Relaxed structures: Fe9Mo3Co2

Hydrostatic pressure was applied to Fe9Mo3Co2. The atoms and the lattice relaxed at each pressure.

Fe9Mo3Co2 (Amm2), at 5 GPa, spin-polarized, relaxed in r2SCAN (doubtful):
{"group": "Amm2", "cell": {"a": 4.106, "b": 4.105, "c": 20.17}, "sites": [["Co", "2a", 0, 0, 0.0004], ["Co", "2b", 0.5, 0, 0.5006], ["Fe", "2a", 0, 0, 0.145], ["Fe", "2a", 0, 0, 0.2853], ["Fe", "2a", 0, 0, 0.5717], ["Fe", "2a", 0, 0, 0.7119], ["Fe", "2a", 0, 0, 0.8567], ["Fe", "2b", 0.5, 0, 0.2128], ["Fe", "2b", 0.5, 0, 0.3565], ["Fe", "2b", 0.5, 0, 0.6441], ["Fe", "2b", 0.5, 0, 0.9294], ["Mo", "2a", 0, 0, 0.4274], ["Mo", "2b", 0.5, 0, 0.0732], ["Mo", "2b", 0.5, 0, 0.7851]]}

Fe9Mo3Co2 (Amm2), at 5 GPa, spin-polarized, relaxed in PBEsol:
{"group": "Amm2", "cell": {"a": 4.029, "b": 4.028, "c": 19.854}, "sites": [["Co", "2a", 0, 0, 0.0006], ["Co", "2b", 0.5, 0, 0.5004], ["Fe", "2a", 0, 0, 0.1441], ["Fe", "2a", 0, 0, 0.2835], ["Fe", "2a", 0, 0, 0.5746], ["Fe", "2a", 0, 0, 0.7127], ["Fe", "2a", 0, 0, 0.8568], ["Fe", "2b", 0.5, 0, 0.2135], ["Fe", "2b", 0.5, 0, 0.3571], ["Fe", "2b", 0.5, 0, 0.6433], ["Fe", "2b", 0.5, 0, 0.9275], ["Mo", "2a", 0, 0, 0.4275], ["Mo", "2b", 0.5, 0, 0.0738], ["Mo", "2b", 0.5, 0, 0.7844]]}

Fe9Mo3Co2 (Amm2), at 10 GPa, spin-polarized, relaxed in r2SCAN (doubtful):
{"group": "Amm2", "cell": {"a": 4.079, "b": 4.077, "c": 20.018}, "sites": [["Co", "2a", 0, 0, 0.9995], ["Co", "2b", 0.5, 0, 0.4993], ["Fe", "2a", 0, 0, 0.1434], ["Fe", "2a", 0, 0, 0.2882], ["Fe", "2a", 0, 0, 0.4282], ["Fe", "2a", 0, 0, 0.7149], ["Fe", "2a", 0, 0, 0.8549], ["Fe", "2b", 0.5, 0, 0.0707], ["Fe", "2b", 0.5, 0, 0.3558], ["Fe", "2b", 0.5, 0, 0.6436], ["Fe", "2b", 0.5, 0, 0.7873], ["Mo", "2a", 0, 0, 0.5727], ["Mo", "2b", 0.5, 0, 0.2149], ["Mo", "2b", 0.5, 0, 0.9268]]}

Fe9Mo3Co2 (Amm2), at 10 GPa, spin-polarized, relaxed in PBEsol:
{"group": "Amm2", "cell": {"a": 4.001, "b": 4.001, "c": 19.743}, "sites": [["Co", "2a", 0, 0, 0.9994], ["Co", "2b", 0.5, 0, 0.4997], ["Fe", "2a", 0, 0, 0.1431], ["Fe", "2a", 0, 0, 0.2874], ["Fe", "2a", 0, 0, 0.4251], ["Fe", "2a", 0, 0, 0.7165], ["Fe", "2a", 0, 0, 0.8559], ["Fe", "2b", 0.5, 0, 0.0726], ["Fe", "2b", 0.5, 0, 0.3568], ["Fe", "2b", 0.5, 0, 0.6428], ["Fe", "2b", 0.5, 0, 0.7864], ["Mo", "2a", 0, 0, 0.5723], ["Mo", "2b", 0.5, 0, 0.2156], ["Mo", "2b", 0.5, 0, 0.9264]]}

Fe9Mo3Co2 (Amm2), at 15 GPa, spin-polarized, relaxed in r2SCAN (doubtful):
{"group": "Amm2", "cell": {"a": 4.053, "b": 4.051, "c": 19.885}, "sites": [["Co", "2a", 0, 0, 0.9995], ["Co", "2b", 0.5, 0, 0.4994], ["Fe", "2a", 0, 0, 0.1435], ["Fe", "2a", 0, 0, 0.2881], ["Fe", "2a", 0, 0, 0.428], ["Fe", "2a", 0, 0, 0.715], ["Fe", "2a", 0, 0, 0.8549], ["Fe", "2b", 0.5, 0, 0.0708], ["Fe", "2b", 0.5, 0, 0.3557], ["Fe", "2b", 0.5, 0, 0.6436], ["Fe", "2b", 0.5, 0, 0.7873], ["Mo", "2a", 0, 0, 0.5726], ["Mo", "2b", 0.5, 0, 0.2149], ["Mo", "2b", 0.5, 0, 0.9268]]}

Fe9Mo3Co2 (Amm2), at 15 GPa, spin-polarized, relaxed in PBEsol:
{"group": "Amm2", "cell": {"a": 3.974, "b": 3.976, "c": 19.651}, "sites": [["Co", "2a", 0, 0, 0.9994], ["Co", "2b", 0.5, 0, 0.4998], ["Fe", "2a", 0, 0, 0.143], ["Fe", "2a", 0, 0, 0.2874], ["Fe", "2a", 0, 0, 0.4249], ["Fe", "2a", 0, 0, 0.7166], ["Fe", "2a", 0, 0, 0.8559], ["Fe", "2b", 0.5, 0, 0.0727], ["Fe", "2b", 0.5, 0, 0.3568], ["Fe", "2b", 0.5, 0, 0.6427], ["Fe", "2b", 0.5, 0, 0.7864], ["Mo", "2a", 0, 0, 0.5722], ["Mo", "2b", 0.5, 0, 0.2156], ["Mo", "2b", 0.5, 0, 0.9265]]}
